Relaxed structures: ZrO2

In ZrO2 at 6 GPa, every Zr atom was replaced by Ti or Hf. Each began in the structure of ZrO2, and the atoms and the lattice relaxed at 6 GPa within its symmetry.

ZrO2 (Fm-3m), at 6 GPa, relaxed in LDA (SIESTA):
{"group": "Fm-3m", "cell": {"a": 5.007}, "sites": [["O", "8c", 0.25, 0.25, 0.25], ["Zr", "4a", 0, 0, 0]]}

TiO2 (Fm-3m), at 6 GPa, relaxed in PBE (our DFT code):
{"group": "Fm-3m", "cell": {"a": 4.793}, "sites": [["O", "8c", 0.25, 0.25, 0.25], ["Ti", "4a", 0, 0, 0]]}

TiO2 (Fm-3m), at 6 GPa, relaxed in LDA (SIESTA):
{"group": "Fm-3m", "cell": {"a": 4.715}, "sites": [["O", "8c", 0.25, 0.25, 0.25], ["Ti", "4a", 0, 0, 0]]}

HfO2 (Fm-3m), at 6 GPa, relaxed in PBE (our DFT code):
{"group": "Fm-3m", "cell": {"a": 5.058}, "sites": [["Hf", "4a", 0, 0, 0], ["O", "8c", 0.25, 0.25, 0.25]]}

HfO2 (Fm-3m), at 6 GPa, relaxed in r2SCAN (our DFT code):
{"group": "Fm-3m", "cell": {"a": 5.023}, "sites": [["Hf", "4a", 0, 0, 0], ["O", "8c", 0.25, 0.25, 0.25]]}

HfO2 (Fm-3m), at 6 GPa, relaxed in LDA (SIESTA):
{"group": "Fm-3m", "cell": {"a": 4.961}, "sites": [["Hf", "4a", 0, 0, 0], ["O", "8c", 0.25, 0.25, 0.25]]}
